Relaxed structures: InP

Biaxial strain was applied to InP in the (110) plane. Positive strain is tensile. The atoms and the rest of the lattice relaxed, so that the only stress is the imposed one.

InP (F-43m), -1.2% biaxial strain in the (110) plane, relaxed in PBE (GPAW):
{"group": "Imm2", "cell": {"a": 4.155, "b": 4.24, "c": 5.876}, "sites": [["In", "2b", 0, 0.5, 0.7517], ["P", "2a", 0, 0, 0.9983]]}

InP (F-43m), +1.2% biaxial strain in the (110) plane, relaxed in PBE (GPAW):
{"group": "Imm2", "cell": {"a": 4.174, "b": 4.256, "c": 6.018}, "sites": [["In", "2b", 0, 0.5, 0.2485], ["P", "2a", 0, 0, 0.0015]]}

InP (F-43m), +2.4% biaxial strain in the (110) plane, relaxed in PBE (GPAW):
{"group": "Imm2", "cell": {"a": 4.145, "b": 4.306, "c": 6.09}, "sites": [["In", "2b", 0, 0.5, 0.2473], ["P", "2a", 0, 0, 0.0027]]}

InP (F-43m), +2.4% biaxial strain in the (110) plane, other dimensions held, relaxed in PBE (GPAW):
{"group": "Imm2", "cell": {"a": 4.205, "b": 4.306, "c": 6.09}, "sites": [["In", "2b", 0, 0.5, 0.2484], ["P", "2a", 0, 0, 0.0016]]}
